Relaxed structures: Li2Nb2Se3S

In Li2Nb2Se3S, every S atom was replaced by O or Te. Each began in the structure of Li2Nb2Se3S, and the atoms and the lattice relaxed within its symmetry.

Li2Nb2Se3S (P3m1), relaxed in HSE06 (our DFT code):
{"group": "P3m1", "cell": {"a": 3.452, "c": 13.397}, "sites": [["Li", "1b", "1/3", "2/3", 0.4902], ["Li", "1b", "1/3", "2/3", 0.9992], ["Nb", "1b", "1/3", "2/3", 0.2325], ["Nb", "1b", "1/3", "2/3", 0.7424], ["S", "1a", 0, 0, 0.1187], ["Se", "1a", 0, 0, 0.3572], ["Se", "1c", "2/3", "1/3", 0.6181], ["Se", "1c", "2/3", "1/3", 0.8664]]}

Li2Nb2Se3S (P3m1), relaxed in LDA (our DFT code):
{"group": "P3m1", "cell": {"a": 3.412, "c": 13.147}, "sites": [["Li", "1b", "1/3", "2/3", 0.4899], ["Li", "1b", "1/3", "2/3", 0.9991], ["Nb", "1b", "1/3", "2/3", 0.2321], ["Nb", "1b", "1/3", "2/3", 0.7426], ["S", "1a", 0, 0, 0.1169], ["Se", "1a", 0, 0, 0.359], ["Se", "1c", "2/3", "1/3", 0.6164], ["Se", "1c", "2/3", "1/3", 0.8687]]}

Li2Nb2Se3S (P3m1), relaxed in MS2 (VASP):
{"group": "P3m1", "cell": {"a": 3.469, "c": 13.384}, "sites": [["Li", "1b", "1/3", "2/3", 0.4903], ["Li", "1b", "1/3", "2/3", 0.9993], ["Nb", "1b", "1/3", "2/3", 0.2327], ["Nb", "1b", "1/3", "2/3", 0.7424], ["S", "1a", 0, 0, 0.1171], ["Se", "1a", 0, 0, 0.3584], ["Se", "1c", "2/3", "1/3", 0.617], ["Se", "1c", "2/3", "1/3", 0.8676]]}

Li2Nb2Se3S (P3m1), relaxed in MS-PBEl (VASP):
{"group": "P3m1", "cell": {"a": 3.478, "c": 13.483}, "sites": [["Li", "1b", "1/3", "2/3", 0.4921], ["Li", "1b", "1/3", "2/3", 0.9995], ["Nb", "1b", "1/3", "2/3", 0.2322], ["Nb", "1b", "1/3", "2/3", 0.742], ["S", "1a", 0, 0, 0.1185], ["Se", "1a", 0, 0, 0.3564], ["Se", "1c", "2/3", "1/3", 0.6184], ["Se", "1c", "2/3", "1/3", 0.8654]]}

Li2Nb2Se3S (P3m1), relaxed in r2SCAN0+SOC (our DFT code):
{"group": "P3m1", "cell": {"a": 3.453, "c": 13.382}, "sites": [["Li", "1b", "1/3", "2/3", 0.4902], ["Li", "1b", "1/3", "2/3", 0.9988], ["Nb", "1b", "1/3", "2/3", 0.2328], ["Nb", "1b", "1/3", "2/3", 0.7424], ["S", "1a", 0, 0, 0.1186], ["Se", "1a", 0, 0, 0.3573], ["Se", "1c", "2/3", "1/3", 0.6181], ["Se", "1c", "2/3", "1/3", 0.8664]]}

Li2Nb2Se3O (P3m1), unstable to distortion according to a learned potential, relaxed in PBEsol (VASP):
{"group": "P3m1", "cell": {"a": 3.298, "c": 13.189}, "sites": [["Li", "1b", "1/3", "2/3", 0.0137], ["Li", "1b", "1/3", "2/3", 0.4839], ["Nb", "1b", "1/3", "2/3", 0.2165], ["Nb", "1b", "1/3", "2/3", 0.7473], ["O", "1a", 0, 0, 0.1232], ["Se", "1a", 0, 0, 0.3458], ["Se", "1c", "2/3", "1/3", 0.6168], ["Se", "1c", "2/3", "1/3", 0.8775]]}

Li2Nb2Se3O (P3m1), unstable to distortion according to a learned potential, relaxed in r2SCAN (our DFT code):
{"group": "P3m1", "cell": {"a": 3.342, "c": 13.206}, "sites": [["Li", "1b", "1/3", "2/3", 0.0127], ["Li", "1b", "1/3", "2/3", 0.4844], ["Nb", "1b", "1/3", "2/3", 0.2169], ["Nb", "1b", "1/3", "2/3", 0.7474], ["O", "1a", 0, 0, 0.123], ["Se", "1a", 0, 0, 0.3459], ["Se", "1c", "2/3", "1/3", 0.617], ["Se", "1c", "2/3", "1/3", 0.8774]]}

Li2Nb2Se3O (P3m1), unstable to distortion according to a learned potential, relaxed in LDA (our DFT code):
{"group": "P3m1", "cell": {"a": 3.273, "c": 12.999}, "sites": [["Li", "1b", "1/3", "2/3", 0.0135], ["Li", "1b", "1/3", "2/3", 0.4838], ["Nb", "1b", "1/3", "2/3", 0.216], ["Nb", "1b", "1/3", "2/3", 0.7475], ["O", "1a", 0, 0, 0.1226], ["Se", "1a", 0, 0, 0.3467], ["Se", "1c", "2/3", "1/3", 0.6156], ["Se", "1c", "2/3", "1/3", 0.879]]}

Li2Nb2Se3O (P3m1), unstable to distortion according to a learned potential, relaxed in MS-PBEl (VASP):
{"group": "P3m1", "cell": {"a": 3.331, "c": 13.295}, "sites": [["Li", "1b", "1/3", "2/3", 0.014], ["Li", "1b", "1/3", "2/3", 0.4845], ["Nb", "1b", "1/3", "2/3", 0.2172], ["Nb", "1b", "1/3", "2/3", 0.7471], ["O", "1a", 0, 0, 0.123], ["Se", "1a", 0, 0, 0.345], ["Se", "1c", "2/3", "1/3", 0.6177], ["Se", "1c", "2/3", "1/3", 0.8762]]}

Li2Nb2Se3Te (P3m1), relaxed in PBEsol (VASP):
{"group": "P3m1", "cell": {"a": 3.532, "c": 13.851}, "sites": [["Li", "1b", "1/3", "2/3", 0.4923], ["Li", "1b", "1/3", "2/3", 0.9734], ["Nb", "1b", "1/3", "2/3", 0.2557], ["Nb", "1b", "1/3", "2/3", 0.736], ["Se", "1a", 0, 0, 0.3731], ["Se", "1c", "2/3", "1/3", 0.618], ["Se", "1c", "2/3", "1/3", 0.8544], ["Te", "1a", 0, 0, 0.1217]]}

Li2Nb2Se3Te (P3m1), relaxed in r2SCAN (our DFT code):
{"group": "P3m1", "cell": {"a": 3.584, "c": 13.928}, "sites": [["Li", "1b", "1/3", "2/3", 0.4916], ["Li", "1b", "1/3", "2/3", 0.9732], ["Nb", "1b", "1/3", "2/3", 0.2554], ["Nb", "1b", "1/3", "2/3", 0.7364], ["Se", "1a", 0, 0, 0.3726], ["Se", "1c", "2/3", "1/3", 0.6188], ["Se", "1c", "2/3", "1/3", 0.8545], ["Te", "1a", 0, 0, 0.1222]]}

Li2Nb2Se3Te (P3m1), relaxed in LDA (our DFT code):
{"group": "P3m1", "cell": {"a": 3.507, "c": 13.644}, "sites": [["Li", "1b", "1/3", "2/3", 0.4924], ["Li", "1b", "1/3", "2/3", 0.9733], ["Nb", "1b", "1/3", "2/3", 0.256], ["Nb", "1b", "1/3", "2/3", 0.7359], ["Se", "1a", 0, 0, 0.3745], ["Se", "1c", "2/3", "1/3", 0.6167], ["Se", "1c", "2/3", "1/3", 0.8554], ["Te", "1a", 0, 0, 0.1205]]}

Li2Nb2Se3Te (P3m1), relaxed in MS2 (VASP):
{"group": "P3m1", "cell": {"a": 3.557, "c": 13.913}, "sites": [["Li", "1b", "1/3", "2/3", 0.4915], ["Li", "1b", "1/3", "2/3", 0.9729], ["Nb", "1b", "1/3", "2/3", 0.2555], ["Nb", "1b", "1/3", "2/3", 0.7362], ["Se", "1a", 0, 0, 0.3735], ["Se", "1c", "2/3", "1/3", 0.6179], ["Se", "1c", "2/3", "1/3", 0.8551], ["Te", "1a", 0, 0, 0.1221]]}

Li2Nb2Se3Te (P3m1), relaxed in MS-PBEl (VASP):
{"group": "P3m1", "cell": {"a": 3.57, "c": 13.995}, "sites": [["Li", "1b", "1/3", "2/3", 0.4923], ["Li", "1b", "1/3", "2/3", 0.9745], ["Nb", "1b", "1/3", "2/3", 0.2548], ["Nb", "1b", "1/3", "2/3", 0.7361], ["Se", "1a", 0, 0, 0.3713], ["Se", "1c", "2/3", "1/3", 0.6192], ["Se", "1c", "2/3", "1/3", 0.8535], ["Te", "1a", 0, 0, 0.123]]}

Li2Nb2Se3Te (P3m1), relaxed in r2SCAN0+SOC (our DFT code):
{"group": "P3m1", "cell": {"a": 3.551, "c": 13.893}, "sites": [["Li", "1b", "1/3", "2/3", 0.4912], ["Li", "1b", "1/3", "2/3", 0.9733], ["Nb", "1b", "1/3", "2/3", 0.2552], ["Nb", "1b", "1/3", "2/3", 0.7365], ["Se", "1a", 0, 0, 0.3722], ["Se", "1c", "2/3", "1/3", 0.6193], ["Se", "1c", "2/3", "1/3", 0.8543], ["Te", "1a", 0, 0, 0.1227]]}
